Magnetic moments of La2Mn9Ru5 (I-42m)

The starting structure is that of Sm2Ru5Ga9 (I4/mmm), with Ga replaced by Mn, and Sm replaced by La.

Method
VASP relaxed the atoms and the lattice in PBE, with PBE PAW potentials (Mn_pv, Ru_pv, La), a 520 eV cutoff, Gaussian smearing of 0.1 eV and 5×5×5 k-points along the computed cell's own vectors. The spins are collinear and spin–orbit coupling is left out, so no moment has an orbital part. An atom's moment is the part within a sphere round it, so the atoms' moments needn't add up to the cell's. In a test, such moments on V to Ni lay typically 0.2 to 0.4 μB from measured ordered moments. In a test, a search of spin orders like the one below ended with antiparallel spins for three in four known antiferromagnets, and with parallel ones for seven in eight ferromagnets.

Computing times, on virtual CPUs of a shared server
Method | k-points | Work | Runs | Total CPU time
PBE (VASP) | 5×5×5 | 1 cell of 16 atoms, relaxed | 12 | 6.2 h
A total includes any relaxation, mostly from another method's geometry, and further runs for band edges, spin states, other properties or references, whose cells and meshes can differ.

A machine-learned potential finds that the relaxed structure, once disturbed, distorts and gains about 88 meV per atom or more. The relaxed crystal lies within 0.1 Å of the higher symmetry I4/mmm. In a test of crystals so near a higher symmetry, about one in twenty had stopped over 1 meV per atom short of its minimum. The PBE formation energy is against the pure elements, each relaxed by the same method, and has no fitted corrections. In a test on known compounds, such values lay typically 0.05 eV per atom from measured enthalpies, and over 0.18 in one case of ten.

Structure
The crystal is tetragonal, I-42m (No. 121), with a = 6.207 Å, c = 13.447 Å. These and the sites are of the conventional cell, and the computed one has 16 atoms.

Element | Site | Position | Spin moment in PBE (μB)
Mn | 8i | 0.3024, 0.3024, 0.3416 | 2.96
Mn | 8i | 0.2028, 0.2028, 0.1600 | −3.00
Mn | 2b | 0, 0, 1/2 | 3.58
Ru | 4e | 0, 0, 0.3090 | 0.06
Ru | 4d | 0, 1/2, 1/4 | 0.05
Ru | 2a | 0, 0, 0 | 0.00
La | 4c | 0, 1/2, 0 | −0.04

Results
Property | Method and value
Net spin moment of the 16-atom cell | PBE gives 3.54 μB
Formation energy | PBE gives 0.214 eV/atom
Volume | PBE gives 16.19 Å³ per atom

In PBE the state given has antiparallel spins that don't cancel, and no gap or one of under 0.1 eV. Its spins started with sizes of 4 μB on Mn. The crystal was first relaxed from a start with parallel spins, and two other patterns of signs were then tried at that geometry. The lower lay 122 meV per atom of Mn below the first state, so it was relaxed in its turn and is the one given. The first had parallel spins, with a net moment of 30.56 μB for this cell. An order that wasn't tried may lie lower. The relaxation kept the symmetry of the atoms and their starting spins. Any distortions of under 0.02 Å were then averaged out. The crystal started in the space group I4/mmm and ended in I-42m. That change may belong to this one state at 0 K, and need not be seen in a sample.

As the formation energy is positive, the crystal is unstable against its elements in this method.